Relaxed structures: TiO2

In TiO2, one Ti atom in 16 was replaced by Zr or Sb. All runs used one cell of 48 atoms, in which the atoms and the lattice relaxed.

Zr substituting for Ti in TiO2 (Pbca), 1 in 16, relaxed in PBE:
48
Lattice="0.0029 -5.5145 -5.1814 0.009 -5.5402 5.2089 -9.3095 0.01 -0.0055" pbc="T T T"
Ti -8.136 -6.024 -4.465
O -0.077 -4.682 -4.23
O -4.739 -4.742 -3.464
Ti -3.418 -6.048 -3.287
O -7.155 -6.117 -2.79
O -6.852 -3.402 -2.631
O -2.493 -7.667 -2.408
O -2.135 -4.912 -2.41
Ti -8.115 -7.768 -1.913
Ti -8.125 -2.233 -1.856
Ti -5.844 -5.079 -1.811
O -0.089 -9.092 -1.637
O -4.54 -6.374 -1.605
O -0.133 -3.539 -1.631
O -4.681 -9.125 -0.977
O -9.226 -6.298 -0.966
O -4.744 -3.586 -0.932
Ti -3.427 -7.802 -0.702
Ti -1.197 -5.002 -0.721
Ti -3.463 -2.257 -0.709
O -6.796 -10.493 -0.219
O -7.232 -7.611 -0.231
O -7.184 -2.166 -0.166
O -6.781 -4.927 -0.142
O -2.102 -8.881 0.21
O -2.47 -6.088 0.2
O -2.146 -3.335 0.203
O -2.52 -0.574 0.189
Ti -8.141 -6.021 0.71
Ti -5.866 -3.254 0.719
Zr -5.901 -8.822 0.768
O -4.447 -7.431 0.941
O -4.553 -1.942 0.944
O -0.096 -4.691 0.951
O -9.224 -1.927 1.637
O -9.208 -7.455 1.663
O -4.734 -4.714 1.652
Ti -1.195 -8.778 1.916
Ti -3.419 -6.029 1.868
Ti -1.21 -3.281 1.884
O -7.141 -6.168 2.387
O -6.792 -3.369 2.404
O -2.498 -7.683 2.809
O -2.115 -4.916 2.802
Ti -5.826 -5.063 3.266
O -4.548 -6.364 3.543
O -9.21 -6.329 4.264
Ti -1.197 -5.011 4.497

Sb substituting for Ti in TiO2 (Pbca), 1 in 16, spin-polarized, relaxed in PBE:
48
Lattice="0.0106 -5.5104 -5.1971 0.0069 -5.5251 5.2128 -9.2867 0.0146 0.0033" pbc="T T T"
Ti -8.124 -6.045 -4.455
O -0.083 -4.685 -4.238
O -4.726 -4.689 -3.481
Ti -3.412 -6.059 -3.327
O -7.136 -6.106 -2.78
O -6.801 -3.369 -2.72
O -2.493 -7.667 -2.424
O -2.123 -4.918 -2.412
Ti -8.089 -7.745 -1.909
Ti -8.102 -2.184 -1.874
Ti -5.83 -5.046 -1.806
O -0.078 -9.094 -1.639
O -4.528 -6.339 -1.628
O -0.106 -3.56 -1.643
O -4.707 -9.084 -0.942
O -9.186 -6.311 -0.943
O -4.734 -3.577 -0.921
Ti -3.353 -7.701 -0.711
Ti -1.171 -4.972 -0.745
Ti -3.447 -2.24 -0.716
O -6.776 -10.438 -0.18
O -7.165 -7.62 -0.189
O -7.152 -2.146 -0.175
O -6.774 -4.903 -0.148
O -2.103 -8.863 0.2
O -2.486 -6.1 0.193
O -2.134 -3.344 0.196
O -2.517 -0.575 0.189
Sb -5.85 -8.855 0.717
Ti -8.122 -6.024 0.727
Ti -5.861 -3.242 0.713
O -4.482 -7.415 0.947
O -0.097 -4.689 0.956
O -4.546 -1.924 0.952
O -9.19 -7.437 1.671
O -4.719 -4.687 1.678
O -9.199 -1.928 1.661
Ti -1.178 -8.805 1.9
Ti -3.424 -6.063 1.896
Ti -1.206 -3.316 1.874
O -7.138 -6.126 2.416
O -6.783 -3.351 2.407
O -2.496 -7.677 2.814
O -2.115 -4.914 2.799
Ti -5.801 -5.017 3.236
O -4.538 -6.348 3.552
O -9.191 -6.327 4.281
Ti -1.186 -4.978 4.487
